Ga2Al3PSb2As2 (C2)

This crystal was built from In2Al3PAs4 (Imm2; itself made from AlAs by substitution) by replacing In by Ga, then replacing 50% of the As by Sb in an ordered pattern.

How was it computed?
HSE06: hybrid DFT (VASP), gave the structure
r2SCAN: meta-GGA DFT (VASP), relaxed for itself

Computing times, on virtual CPUs of a shared Intel Xeon server
Method | k-points | One run
HSE06 (VASP) | 2×2×2 | 8.2 min on 16 CPUs
r2SCAN (VASP) | 4×4×4 | 4 min on 8 CPUs
LAK (VASP) | 4×4×4 | 11 min on 4 CPUs
TASK (VASP) | 4×4×4 | 8.1 min on 2 CPUs
HSE03 (VASP) | 2×2×2 | 4.9 min on 12 CPUs
One run is the wall time to compute the 20-atom cell from scratch, at fixed geometry with those k-points, plus any analysis of its bands, orbitals and charges, which differs between methods. Semilocal runs correct the energies, forces and stresses of HSE06 (VASP) for a coarse k-mesh, and a single run's time leaves them out.

Spin-orbit coupling is left out of the properties listed below, though the crystal holds Sb. The formation energy's elemental references include orthorhombic P. The HSE06 k-mesh is coarse, which can put its gap about 0.1 eV off.

What does the calculation predict?
Method | Band gap (eV) | Formation energy (eV/atom) | Volume per atom (Å³)
HSE06 | 1.58 | −0.425 | 24.65
r2SCAN | 1.20 | −0.411 | 24.69

In HSE06 the gap is direct in this ordered cell; the valence edge is mainly Sb p and As p. PBEsol in the program VASP disagrees on the formation energy, giving −0.264 eV/atom. LDA in the program GPAW disagrees on the band gap, giving 0.75 eV.

What is known of its stability?
At 0 K, the machine-learned potential MACE-MPA-0 finds no imaginary vibration in a supercell of 80 atoms. Its HSE06 energy of mixing from Ga2Al3PAs4 and Ga2Al3PSb4 in the Imm2 structure is +13 meV/atom.

Where are the atoms?
data_Ga2Al3PSb2As2
_symmetry_space_group_name_H-M 'C2'
_symmetry_Int_Tables_number 5
_cell_length_a 5.825
_cell_length_b 29.058
_cell_length_c 5.826
_cell_angle_alpha 90
_cell_angle_beta 90.02
_cell_angle_gamma 90
loop_
_atom_site_label
_atom_site_fract_x
_atom_site_fract_y
_atom_site_fract_z
Al1 0.2546 0.1529 0.7242
Al2 0.2198 0.0498 0.2493
Al3 0.2355 0.3445 0.7578
P1 0 0.8017 0
P2 0 0.2994 0.5
Sb1 0 0.2035 0
As1 0 0.705 0.5
Sb2 0 0.6006 0
As2 0 0.102 0.5
As3 0 0.9975 0
Sb3 0 0.4994 0.5
As4 0 0.3952 0
Sb4 0 0.8963 0.5
Ga1 0.2634 0.2557 0.2558
Ga2 0.2453 0.447 0.2279